Relaxed structures: ZnAsS

Films of ZnAsS with (010) faces were cut to different thicknesses. Each has the bulk's composition, and bare surfaces. Indices refer to the conventional cell of the ordered crystal (Pnma). The in-plane lattice was held at the bulk's, and all atoms relaxed.

The (010) surface of ZnAsS (Pnma), 3.7 Å film, relaxed in r2SCAN (VASP):
12
Lattice="5.9682 0 0 0 12.3538 0 0 0 14.8432" pbc="T T F"
As 2.308 0.084 6.39
As 0.676 6.261 6.39
S 1.193 2.065 7.005
S 1.791 8.242 7.005
Zn 2.069 4.331 7.05
Zn 0.915 10.507 7.05
Zn 5.053 1.846 7.793
S 4.177 4.112 7.838
Zn 3.899 8.023 7.793
S 4.775 10.289 7.838
As 5.292 6.093 8.453
As 3.66 12.27 8.453

The (010) surface of ZnAsS (Pnma), 3.7 Å film, relaxed in PBEsol (VASP):
12
Lattice="5.9028 0 0 0 12.0744 0 0 0 14.8432" pbc="T T F"
As 2.319 0.073 6.358
As 0.633 6.11 6.358
S 1.138 2.031 6.879
S 1.814 8.068 6.879
Zn 2.043 4.229 7.04
Zn 0.908 10.266 7.04
Zn 4.995 1.808 7.803
Zn 3.86 7.845 7.803
S 4.089 4.006 7.965
S 4.765 10.044 7.965
As 5.27 5.964 8.485
As 3.584 12.001 8.485

The (010) surface of ZnAsS (Pnma), 5.5 Å film, relaxed in r2SCAN (VASP):
18
Lattice="5.9682 0 0 0 12.3538 0 0 0 16.6865" pbc="T T F"
As 1.989 0.329 6.29
As 0.995 6.506 6.29
S 0.396 2.045 6.43
S 2.588 8.222 6.43
Zn 1.656 4.044 6.877
Zn 1.328 10.221 6.877
As 3.193 0.034 8.343
Zn 4.953 1.928 8.343
S 3.376 3.726 8.343
As 5.759 6.211 8.343
Zn 3.999 8.105 8.343
S 5.576 9.903 8.343
Zn 1.656 4.044 9.809
Zn 1.328 10.221 9.809
S 0.396 2.045 10.256
S 2.588 8.222 10.256
As 1.989 0.329 10.396
As 0.995 6.506 10.396

The (010) surface of ZnAsS (Pnma), 5.5 Å film, relaxed in PBEsol (VASP):
18
Lattice="5.9028 0 0 0 12.0744 0 0 0 16.6865" pbc="T T F"
As 2.001 0.321 6.278
As 0.951 6.358 6.278
S 0.388 2 6.421
S 2.563 8.037 6.421
Zn 1.635 3.966 6.89
Zn 1.316 10.003 6.89
Zn 4.93 1.881 8.343
S 3.365 3.665 8.343
As 5.648 6.023 8.343
Zn 3.925 7.918 8.343
S 5.489 9.702 8.343
As 3.206 12.06 8.343
Zn 1.635 3.966 9.797
Zn 1.316 10.003 9.797
S 0.388 2 10.265
S 2.563 8.037 10.265
As 2.001 0.321 10.408
As 0.951 6.358 10.408

The (010) surface of ZnAsS (Pnma), 7.4 Å film, relaxed in r2SCAN (VASP):
24
Lattice="5.9682 0 0 0 12.3538 0 0 0 18.5297" pbc="T T F"
As 2.262 0.086 6.381
As 0.722 6.263 6.381
S 0.718 1.877 6.542
S 2.266 8.054 6.542
Zn 1.744 3.991 6.947
Zn 1.24 10.168 6.947
S 3.635 3.764 8.193
S 5.318 9.941 8.193
As 3.696 0.1 8.381
Zn 5.313 2.069 8.424
As 5.256 6.277 8.381
Zn 3.639 8.246 8.424
Zn 2.329 4.108 10.106
As 0.712 6.076 10.149
Zn 0.655 10.285 10.106
As 2.272 12.253 10.149
S 0.65 2.413 10.337
S 2.334 8.59 10.337
Zn 4.728 2.186 11.583
Zn 4.224 8.363 11.583
S 3.702 4.299 11.988
S 5.25 10.476 11.988
As 5.246 6.091 12.149
As 3.706 12.268 12.149

The (010) surface of ZnAsS (Pnma), 7.4 Å film, relaxed in PBEsol (VASP):
24
Lattice="5.9028 0 0 0 12.0744 0 0 0 18.5297" pbc="T T F"
As 2.301 0.028 6.385
As 0.651 6.065 6.385
S 0.73 1.771 6.554
S 2.221 7.808 6.554
Zn 1.707 3.866 6.97
Zn 1.244 9.903 6.97
S 3.626 3.66 8.18
S 5.228 9.698 8.18
Zn 5.277 1.955 8.444
As 5.127 6.021 8.412
Zn 3.577 7.992 8.444
As 3.727 12.058 8.412
As 2.175 0.016 10.118
Zn 2.325 4.082 10.086
As 0.776 6.053 10.118
Zn 0.626 10.119 10.086
S 0.674 2.377 10.35
S 2.277 8.414 10.35
Zn 4.659 2.171 11.559
Zn 4.195 8.208 11.559
S 3.681 4.266 11.976
S 5.173 10.304 11.976
As 5.252 6.009 12.145
As 3.602 12.046 12.145
